Relaxed structures: HfMoN2

One point defect at a time was put into HfMoN2: Mo vacancy; Hf vacancy. The perfect cell has 32 atoms. Its lattice was held, and the atoms relaxed.

A neutral Mo vacancy in HfMoN2 (P-6m2), 32-atom cell, relaxed in r2SCAN:
{"group": "P-6m2", "cell": {"a": 7.237, "c": 8.884}, "sites": [["Hf", "2i", "2/3", "1/3", 0.2481], ["Hf", "6n", 0.164, 0.328, 0.2557], ["Mo", "1a", 0, 0, 0], ["Mo", "3j", 0.0018, 0.5009, 0], ["Mo", "3k", 0.5058, 0.0116, 0.5], ["N", "1e", "2/3", "1/3", 0], ["N", "1f", "2/3", "1/3", 0.5], ["N", "2g", 0, 0, 0.2537], ["N", "3j", 0.1647, 0.3294, 0], ["N", "3k", 0.1929, 0.3857, 0.5], ["N", "6n", 0.0038, 0.5019, 0.2506]]}

A neutral Mo vacancy in HfMoN2 (P-6m2), 32-atom cell, relaxed in PBE:
{"group": "P-6m2", "cell": {"a": 7.278, "c": 8.892}, "sites": [["Hf", "2i", "2/3", "1/3", 0.2477], ["Hf", "6n", 0.1639, 0.3279, 0.2556], ["Mo", "1a", 0, 0, 0], ["Mo", "3j", 0.0041, 0.5021, 0], ["Mo", "3k", 0.5057, 0.0114, 0.5], ["N", "1e", "2/3", "1/3", 0], ["N", "1f", "2/3", "1/3", 0.5], ["N", "2g", 0, 0, 0.254], ["N", "3j", 0.164, 0.328, 0], ["N", "3k", 0.1943, 0.3886, 0.5], ["N", "6n", 0.0034, 0.5017, 0.2506]]}

A neutral Hf vacancy in HfMoN2 (P-6m2), 32-atom cell, relaxed in r2SCAN:
{"group": "P-6m2", "cell": {"a": 7.237, "c": 8.884}, "sites": [["Hf", "1b", 0, 0, 0.5], ["Hf", "3j", 0.0011, 0.5006, 0], ["Hf", "3k", 0.0009, 0.5004, 0.5], ["Mo", "2h", "1/3", "2/3", 0.2523], ["Mo", "6n", 0.3138, 0.1569, 0.2394], ["N", "1c", "1/3", "2/3", 0], ["N", "1d", "1/3", "2/3", 0.5], ["N", "2g", 0, 0, 0.2408], ["N", "3j", 0.3399, 0.17, 0], ["N", "3k", 0.3356, 0.1678, 0.5], ["N", "6n", 0.5065, 0.013, 0.2495]]}

A neutral Hf vacancy in HfMoN2 (P-6m2), 32-atom cell, relaxed in PBE:
{"group": "P-6m2", "cell": {"a": 7.278, "c": 8.892}, "sites": [["Hf", "1b", 0, 0, 0.5], ["Hf", "3j", 0.0012, 0.5006, 0], ["Hf", "3k", 0.0008, 0.5004, 0.5], ["Mo", "2h", "1/3", "2/3", 0.2523], ["Mo", "6n", 0.3144, 0.1572, 0.2387], ["N", "1c", "1/3", "2/3", 0], ["N", "1d", "1/3", "2/3", 0.5], ["N", "2g", 0, 0, 0.2397], ["N", "3j", 0.3375, 0.1688, 0], ["N", "3k", 0.3355, 0.1678, 0.5], ["N", "6n", 0.5055, 0.011, 0.2494]]}
